Monoclinic Mg2SiGeO6 from first principles

Mg2SiGeO6 was built from MgSiO3 (C2/m; itself made from Ga2O3 by substitution) by replacing 50% of the Si by Ge in an ordered pattern.

How was it computed?
Structure relaxed by PBE in the program VASP. Also run on that structure: the hybrid HSE06@PBE (GPAW). Relaxed separately: the machine-learned potential MACE-MPA-0+D3(BJ).

Computing times, on virtual CPUs of a shared server
Method | k-points | One run
PBE (VASP) | 9×4×9 | not given
HSE06@PBE (GPAW) | 5×2×5 | 5.5 min on 4 CPUs
MACE-MPA-0+D3(BJ) | n/a | under 1 s on 1 CPU
One run is the wall time to compute the 10-atom cell from scratch, at fixed geometry with those k-points, plus any analysis of its bands, orbitals and charges, which differs between methods.

Where are the atoms?
The crystal is monoclinic (Cm). Its primitive cell in extended XYZ format, in Å:
10
Lattice="0 2.9107 0 -1.4568 0 6.27 5.5114 -1.4553 -0.229" pbc="T T T"
O -1.076 1.455 4.853
O -0.293 1.455 1.438
O 2.963 1.455 2.742
O 1.024 0 3.188
O 1.92 0 0.922
O 2.033 1.455 5.195
Mg 3.996 1.455 0.941
Mg 0.144 0 5.136
Ge 2.789 0 4.057
Si 1.262 1.455 1.962

Si has 6 O at 1.64 to 1.92 Å; Ge has 6 O at 1.74 to 2.00 Å.

What does the calculation predict?
Property | Method and value
Band gap (eV) | PBE gives 3.17, HSE06@PBE gives 4.96
Formation energy (eV/atom) | PBE gives −2.297, MACE-MPA-0+D3(BJ) gives −2.548
Volume per atom (Å³) | PBE gives 9.96, MACE-MPA-0+D3(BJ) gives 9.70
Bulk modulus (GPa) | MACE-MPA-0+D3(BJ) gives 159
Harmonic-mean electron mass (m_e) | PBE gives 0.366

In PBE the gap is nearly direct; the valence edge is mainly O p; the conduction edge is mainly O s and Ge s.

What is known of its stability?
At 0 K, MACE-MPA-0+D3(BJ) finds no imaginary vibration in a supercell of 20 atoms. Its PBE energy of mixing from MgSiO3 and MgGeO3 in the C2/m structure is +12 meV/atom.